Crystal record: MgTi2Ta (Cmmm)

This crystal was derived from MgSc2Ta (Cmmm) by replacing Sc by Ti.

The DFT code relaxed the cell in r2SCAN, with the DFT code's soft PAW datasets, plane waves to 500 eV, Gaussian smearing of 0.1 eV. A copy was also relaxed with PBEsol.

Computing times, on virtual CPUs of a shared AMD EPYC server
Method | k-points | One run
r2SCAN | 13×13×4 | 40 s on 1 CPU
PBEsol | 13×13×4 | 24 s on 1 CPU
r2SCAN+SOC | 13×13×4 | 1.8 min on 1 CPU
PBEsol+DMFT (w2dynamics) | 14×14×4 | not given
One run is the wall time to compute the 4-atom cell from scratch, at fixed geometry with those k-points, plus any analysis of its bands, orbitals and charges, which differs between methods. DMFT's k-points and times are for primitive cells, which can have fewer atoms, and one run covers its bands and all the iterations of its loop.

The cell's proportions changed by 24% as it relaxed. The plasma energy is the unscreened one, from the bands' slopes on the Fermi surface, which was sampled on a fine grid of its own, and not on the k-mesh. It is not the plasmon's energy, which is shifted by transitions between bands. Among metals that have been measured, Drude fits to optical data mostly come within 10% of such values for simple and noble metals. They are up to about 40% lower for transition metals and their compounds, and lower still for strongly correlated ones. The mean over directions is a root mean square. Spin-orbit coupling can matter with Ta: in tests on metals with 5d elements, it lowered the plasma energy by 5% typically and 17% at most. The product ρλ of resistivity and mean free path follows from the Fermi surface alone, which was sampled on a fine grid of its own, and not on the k-mesh. It assumes one mean free path λ for all electrons, and gives neither ρ nor λ by itself. The smaller it is, the less resistivity a thin film's or wire's surfaces add. As a guide to real films it is rough: among metals that have been measured, fits to resistivity against thickness match it for some, and are larger for most, at times tenfold. The mean over directions is a harmonic one. Spin-orbit coupling can matter with Ta: in tests on W and Pt, it raised ρλ by 10 to 25%.

The crystal is orthorhombic, Cmmm (No. 65), with a = 3.484 Å, b = 4.528 Å, c = 9.405 Å. Its sites are Mg 2b (0, 1/2, 0); Ti 4k (0, 0, 0.271); Ta 2c (0, 1/2, 1/2).

Method | Formation energy (eV/atom) | Volume per atom (Å³) | Drude plasma energy (mean over directions), in eV | Resistivity times mean free path, ρλ (mean over directions), in 10⁻¹⁶ Ω m²
r2SCAN | 0.084 | 18.55 | 3.91 | 11.5
PBEsol | 0.080 | 18.04 | 3.99 | 10.6

It has no band gap in r2SCAN, and the states at the Fermi level are mainly Ti d. The hybrid HSE12s in a DFT program has no result, as it relaxes the crystal to another structure. The hybrid HSE06 in a DFT program has no result, as it relaxes the crystal to another structure. Dynamical mean-field theory (PBEsol+DMFT in w2dynamics; U = 3.7 eV and J = 0.57 eV on Ti d) describes the paramagnet at 600 K. Such results depend on U and J. The paramagnet is a Fermi liquid. It has a mass enhancement of 1.2 and no large unscreened d moment.

At 0 K, PBEsol finds no imaginary vibration at the zone centre. In r2SCAN it is unstable against its elements.